Relaxed structures: MgLaYO4

In MgLaYO4, every Mg atom was replaced by Mn, Zn, Ge or Cd. Each began in the structure of MgLaYO4, and the atoms and the lattice relaxed within its symmetry.

MnLaYO4 (I4mm), held on the lattice of MgLaYO4, spin-polarized, relaxed in PBE (VASP):
{"group": "I4mm", "cell": {"a": 3.867, "c": 12.204}, "sites": [["La", "2a", 0, 0, 0.643], ["Mn", "2a", 0, 0, 0.9977], ["O", "2a", 0, 0, 0.1883], ["O", "2a", 0, 0, 0.8229], ["O", "4b", 0, 0.5, 0.4918], ["Y", "2a", 0, 0, 0.3643]]}
